Orthorhombic TiVC from first principles

This crystal was derived from TiRuC (Pmn21; itself made from Ti2N by substitution) by replacing Ru by V.

We optimised the atoms and lattice with plane-wave r2SCAN, keeping the symmetry. For comparison we relaxed it with PBEsol.

Computing times, on virtual CPUs of a shared AMD EPYC server
Method | k-points | One run
r2SCAN | 12×7×8 | 64 s on 1 CPU
PBEsol | 12×7×8 | 36 s on 1 CPU
r2SCAN+SOC | 12×7×8 | 92 s on 2 CPUs
HSE06 | 11×7×8 | 80 s on 4 CPUs
HSE12+SOC | 11×7×8 | 3.2 min on 16 CPUs
One run is the wall time to compute the 6-atom cell from scratch, at fixed geometry with those k-points, plus any analysis of its bands, orbitals and charges, which differs between methods.

The formation energy's elemental references include diamond-cubic C. The plasma energy is the unscreened one, from the bands' slopes on the Fermi surface, which was sampled on a fine grid of its own, and not on the k-mesh. It is not the plasmon's energy, which is shifted by transitions between bands. Among metals that have been measured, Drude fits to optical data mostly come within 10% of such values for simple and noble metals. They are up to about 40% lower for transition metals and their compounds, and lower still for strongly correlated ones. The mean over directions is a root mean square. The resistivity is only the part that phonons cause in a perfect, ordered crystal, by the Boltzmann equation with harmonic phonons and no thermal expansion. In tests, half of 74 compounds measured 1.1 to 2 times r2SCAN's value, or 1.2 to 2.1 times PBEsol's, in part from their defects. A quarter measured more, carbides often several times as much, and a few about a third less than was computed. The mean over directions is the inverse of the mean conductivity, and is near a polycrystal's value.

The crystal is orthorhombic, Pmn21 (No. 31), with a = 3.025 Å, b = 4.877 Å, c = 4.879 Å. Its sites are C 2a (0, 0.765, 0.003); Ti 2a (0, 0.452, 0.296); V 2a (0, 0.048, 0.701).

Property | r2SCAN | PBEsol
Formation energy (eV/atom) | −0.680 | −0.620
Volume per atom (Å³) | 12.00 | 11.77
Resistivity from phonons at 300 K (mean over directions), in μΩ cm | 32.8 | 30.7
Drude plasma energy (mean over directions), in eV | 3.36 | 3.30

It has no band gap in r2SCAN, and the states at the Fermi level are mainly V d and Ti d. It has none in HSE06 or HSE12+SOC either.

At 0 K, r2SCAN finds no imaginary vibration in a supercell of 144 atoms.